MgZn3Po4 (P-43m)

This crystal was built from BePo (F-43m) by replacing 25% of the Be by Mg in an ordered pattern, then replacing Be by Zn.

Method
We optimised the atoms and lattice with plane-wave HSE06 in our DFT code, keeping the symmetry. For comparison we relaxed it with r2SCAN (our DFT code) and the machine-learned potential PET-MAD-S 1.6+D3(BJ).

Computing times, on virtual CPUs of a shared AMD EPYC server
Method | k-points | One run
HSE06 (our DFT code) | 5×5×5 | 59 s on 8 CPUs
HSE06 (VASP) | 3×3×3 | not given
r2SCAN (our DFT code) | 5×5×5 | 57 s on 1 CPU
LAK (VASP) | 5×5×5 | not given
revM11 (VASP) | 3×3×3 | not given
PET-MAD-S 1.6+D3(BJ) | n/a | under 1 s on 1 CPU
One run is the wall time to compute the 8-atom cell from scratch, at fixed geometry with those k-points, plus any analysis of its bands, orbitals and charges, which differs between methods. Semilocal runs correct the energies, forces and stresses of HSE06 (VASP) for a coarse k-mesh, and a single run's time leaves them out.

Spin-orbit coupling splits the 6p bands of Po by 2 eV or more, so the gaps, masses and densities of states of a method without it are rough.

Properties
Property | Method and value
Band gap (eV) | HSE06 gives 0.71, r2SCAN gives 0.46
Formation energy (eV/atom) | HSE06 gives −0.478, r2SCAN gives −0.415, PET-MAD-S 1.6+D3(BJ) gives −0.386
Volume per atom (Å³) | HSE06 gives 33.24, r2SCAN gives 32.95, PET-MAD-S 1.6+D3(BJ) gives 32.26
Bulk modulus (GPa) | PET-MAD-S 1.6+D3(BJ) gives 40

In HSE06 the gap is direct; the valence edge is mainly Po p; the conduction edge is mainly Zn s and Po s. revM11 typically makes a semiconductor's gap 4.3 eV too wide. The hybrid revM11 in the program VASP disagrees on the band gap, giving 4.21 eV. All-electron PBEsol in the program FLEUR disagrees on the band gap, giving 0.00 eV.

Stability
At 0 K, PBEsol in our DFT code finds no imaginary vibration at the zone centre, though BEEF-vdW in the program VASP finds it unstable, with imaginary vibration at the zone centre (down to 47i cm⁻¹).

Structure
{"space_group": "P-43m (No. 215)", "abc_angstrom": [6.431, 6.431, 6.431], "angles": [90, 90, 90], "sites": [["Mg", "1a", 0, 0, 0], ["Zn", "3c", 0, 0.5, 0.5], ["Po", "4e", 0.2563, 0.2563, 0.2563]]}